Ag2CdS2 (P21/c)

Ag2CdS2 was derived from Ag2HgS2 (P21/c) by replacing Hg by Cd.

We optimised the atoms and lattice with plane-wave PBEsol in VASP, keeping the symmetry. We then ran the hybrid HSE06 (VASP) on the result. For comparison we relaxed it with the machine-learned potential PET-OMAD-S and r2SCAN (VASP).

Computing times, on virtual CPUs of a shared Intel Xeon server
Method | k-points | One run
PBEsol (VASP) | 8×4×5 | 3.1 min on 2 CPUs
r2SCAN (VASP) | 8×4×5 | 2.9 min on 4 CPUs
r2SCANh (VASP) | 5×2×3 | 4.9 min on 16 CPUs
HSE06 (VASP) | 5×2×3 | 9.9 min on 16 CPUs
PET-OMAD-S | n/a | under 1 s on 1 CPU
One run is the wall time to compute the 10-atom cell from scratch, at fixed geometry with those k-points, plus any analysis of its bands, orbitals and charges, which differs between methods.

A machine-learned potential finds that this structure, once disturbed, distorts and gains at least 34 meV per atom. Relaxed with PBEsol (Quantum ESPRESSO) in place of PBEsol (VASP), this cell has proportions that differ by 2%, so its geometry is uncertain. The formation energy's elemental references include the S8 molecule.

Property | PBEsol | HSE06 | PET-OMAD-S | r2SCAN
Band gap (eV) | 0.21 | 1.18 | n/a | 0.43
Formation energy (eV/atom) | −0.185 | n/a | −0.191 | −0.298
Volume per atom (Å³) | 19.72 | n/a | 19.69 | 20.63
Bulk modulus (GPa) | 60 | n/a | 67 | 68
Harmonic-mean electron mass (m_e) | n/a | n/a | n/a | 0.106
Shear modulus (GPa) | 9 | n/a | 13 | 9
Debye temperature from elasticity (K) | 142 | n/a | 172 | 144
Highest TO phonon at Γ (cm⁻¹) | n/a | n/a | 323 | 318

The PBEsol gap is so narrow that the bands may be crossed or inverted. Local-orbital vdW-DF in the program SIESTA disagrees on the volume per atom, giving 22.71 Å³.

At 0 K, SOGGA in the program VASP finds it unstable against strain.

Monoclinic, P21/c (No. 14), with a = 4.075 Å, b = 7.705 Å, c = 6.826 Å, β = 113.0°
S 4e (0.197, 0.373, 0.236)
Ag 4e (0.382, 0.644, 0.099)
Cd 2a (0, 0, 0)

Ag has 3 S at 2.41 to 2.57 Å.